YInN2 (Pmn21)

YInN2 was derived from ScInN2 (Pmn21; itself made from InN by substitution) by replacing Sc by Y.

We optimised the atoms and lattice with plane-wave r2SCAN in VASP, keeping the symmetry. We then ran the hybrid HSE06 (VASP) on the result.

Computing times, on virtual CPUs of a shared Intel Xeon server
Method | k-points | One run
r2SCAN (VASP) | 7×4×5 | 4.1 min on 1 CPU
TASK (VASP) | 7×4×5 | 20 min on 1 CPU
TPSSh (VASP) | 4×2×3 | 2.5 min on 12 CPUs
HSE06 (VASP) | 4×2×3 | 3.8 min on 12 CPUs
One run is the wall time to compute the 8-atom cell from scratch, at fixed geometry with those k-points, plus any analysis of its bands, orbitals and charges, which differs between methods.

A mobility here is the drift mobility that phonons alone allow, with no impurities, defects or alloy disorder; a Hall mobility can be 0.6 to 2 times that. It is from the Boltzmann equation at the r2SCAN geometry, with bands fitted to a separate HSE06 run and spin–orbit coupling added. The phonons and couplings are PBEsol's, as the program for them takes no meta-GGA. The phonons are adjusted to match the speeds of sound and zone-centre vibrations of r2SCAN (VASP), and PBEsol's permittivity is lowered by a rule tuned to measured ones. In tests with r2SCAN the mobility was 0.7 to 1.2 times the highest measured one for the purest crystals (Si, Ge, GaAs and InP). Across 33 crystals this ratio was typically 1.3, as it was with PBEsol, and between 0.8 and 5 in four cases out of five. A change of under about 10% can be numerical. For holes, two kinds of valley lie so close in energy that HSE06's usual error could change the mobility greatly.

Method | Band gap (eV) | Formation energy (eV/atom) | Volume per atom (Å³) | Electron mobility at 300 K (mean over directions), in cm²/(V s)
r2SCAN | 1.52 | −0.910 | 16.91 | 630
HSE06 | 2.12 | n/a | n/a | n/a

In r2SCAN the gap is direct; the valence edge is mainly N p.

At 0 K, r2SCAN finds no imaginary vibration at the zone centre.

{"space_group": "Pmn21 (No. 31)", "abc_angstrom": [3.648, 7.273, 5.097], "angles": [90, 90, 90], "sites": [["N", "2a", 0, 0.1164, 0.7361], ["N", "2a", 0, 0.6256, 0.763], ["Y", "2a", 0, 0.3662, 0.0057], ["In", "2a", 0, 0.8776, 0.9952]]}